Relaxed structures: Ge2Sn

One point defect at a time was put into Ge2Sn: Ge-on-Sn antisite; Ge vacancy (next to 3 Ge and 1 Sn); Ge vacancy (next to 4 Ge). The perfect cell has 24 atoms. Its lattice was held, and the atoms relaxed.

A neutral Ge-on-Sn antisite in Ge2Sn (P-3m1), 24-atom cell, relaxed in PBE (GPAW):
{"group": "P3m1", "cell": {"a": 8.531, "c": 10.683}, "sites": [["Ge", "1a", 0, 0, 0.2038], ["Ge", "1a", 0, 0, 0.4438], ["Ge", "1b", "1/3", "2/3", 0.8144], ["Ge", "1c", "2/3", "1/3", 0.1148], ["Ge", "1c", "2/3", "1/3", 0.8774], ["Ge", "3d", 0.0004, 0.5002, 0.1894], ["Ge", "3d", 0.1652, 0.3304, 0.8841], ["Ge", "3d", 0.1652, 0.3304, 0.1205], ["Ge", "3d", 0.3309, 0.1654, 0.8066], ["Sn", "1b", "1/3", "2/3", 0.5618], ["Sn", "3d", 0.3203, 0.1602, 0.5532], ["Sn", "3d", 0.5001, 0.0002, 0.4408]]}

A neutral Ge vacancy (next to 3 Ge and 1 Sn) in Ge2Sn (P-3m1), 24-atom cell, relaxed in PBE (GPAW):
{"group": "P3m1", "cell": {"a": 8.531, "c": 10.683}, "sites": [["Ge", "1b", "1/3", "2/3", 0.1186], ["Ge", "1b", "1/3", "2/3", 0.8783], ["Ge", "1c", "2/3", "1/3", 0.1759], ["Ge", "3d", 0.1646, 0.3291, 0.187], ["Ge", "3d", 0.3285, 0.1643, 0.1043], ["Ge", "3d", 0.3313, 0.1656, 0.8654], ["Ge", "3d", 0.5009, 0.0019, 0.8004], ["Sn", "1a", 0, 0, 0.7491], ["Sn", "1c", "2/3", "1/3", 0.4304], ["Sn", "3d", 0.0212, 0.5106, 0.546], ["Sn", "3d", 0.1263, 0.2526, 0.4427]]}

A neutral Ge vacancy (next to 4 Ge) in Ge2Sn (P-3m1), 24-atom cell, relaxed in PBE (GPAW):
{"group": "P3m1", "cell": {"a": 8.531, "c": 10.683}, "sites": [["Ge", "1a", 0, 0, 0.0572], ["Ge", "1b", "1/3", "2/3", 0.1903], ["Ge", "1c", "2/3", "1/3", 0.8137], ["Ge", "3d", 0.0058, 0.5029, 0.8794], ["Ge", "3d", 0.1519, 0.3038, 0.8341], ["Ge", "3d", 0.3211, 0.1606, 0.1769], ["Ge", "3d", 0.5017, 0.0034, 0.1165], ["Sn", "1b", "1/3", "2/3", 0.4475], ["Sn", "1c", "2/3", "1/3", 0.5545], ["Sn", "3d", 0.164, 0.328, 0.5783], ["Sn", "3d", 0.3207, 0.1603, 0.433]]}
